Crystal record: CoTeCl (P21/m)

This crystal was modelled from CoTeI (P21/m) by replacing I by Cl.

How was it computed?
We optimised the atoms and lattice with plane-wave r2SCAN+rVV10 in VASP, keeping the symmetry. We then ran the hybrid HSE06 (VASP) on the result. For comparison we relaxed it with rev-vdW-DF2 (VASP).

Computing times, on virtual CPUs of a shared Intel Xeon server
Method | k-points | One run
r2SCAN+rVV10 (VASP) | 4×7×5 | not given
rev-vdW-DF2 (VASP) | 4×7×5 | not given
SCAN (GPAW) | 4×7×5 | 5.3 min on 2 CPUs
rMGGAC (VASP) | 4×7×5 | not given
B3LYP (VASP) | 2×4×3 | not given
HSE06 (VASP) | 2×4×3 | not given
PBEsol+DMFT (w2dynamics) | 10×6×6 | not given
One run is the wall time to compute the 6-atom cell from scratch, at fixed geometry with those k-points, plus any analysis of its bands, orbitals and charges, which differs between methods. DMFT's k-points and times are for primitive cells, which can have fewer atoms, and one run covers its bands and all the iterations of its loop.

The properties listed below are for a state with no moment on Co. Spin-orbit coupling is left out of the properties listed below, though the crystal holds Te.

Where are the atoms?
The crystal is monoclinic (P21/m). Its primitive cell in JSON:
{"lattice_angstrom": [[6.2678, 0.0, 0.0016], [0.0, 3.5145, 0.0], [-0.1828, 0.0, 5.8644]], "species": ["Co", "Co", "Te", "Te", "Cl", "Cl"], "fractional": [[0.2616, 0.75, 0.4976], [0.7384, 0.25, 0.5024], [0.9155, 0.75, 0.2758], [0.0845, 0.25, 0.7242], [0.58, 0.75, 0.7196], [0.42, 0.25, 0.2804]]}

What does the calculation predict?
Property | Method and value
Band gap (eV) | r2SCAN+rVV10 gives 0.93, HSE06 gives 1.54, rev-vdW-DF2 gives 0.46
Formation energy (eV/atom) | r2SCAN+rVV10 gives −0.514, rev-vdW-DF2 gives −0.471
Volume per atom (Å³) | r2SCAN+rVV10 gives 21.53, rev-vdW-DF2 gives 21.11
Bulk modulus (GPa) | r2SCAN+rVV10 gives 35, rev-vdW-DF2 gives 36

In r2SCAN+rVV10 the gap is indirect; the valence edge is mainly Co d; the conduction edge is mainly Co d. Local-orbital vdW-DF2 in the program SIESTA disagrees on the volume per atom, giving 23.54 Å³. The hybrid B3LYP in the program VASP disagrees on the band gap, giving 2.02 eV. Dynamical mean-field theory (PBEsol+DMFT in w2dynamics; U = 8.1 eV and J = 0.88 eV on Co d; a static U of 4 eV on Cl p and 2 eV on Te p) describes the paramagnet at 600 K. Such results depend on U and J, and a gap is typically 0.6 eV off. The paramagnet is an insulator, whose states are 86% Co d just below the gap and 52% just above. It has a gap of about 0.5 eV and no large unscreened d moment.

What is known of its stability?
At 0 K, rev-vdW-DF2 finds no imaginary vibration at the zone centre.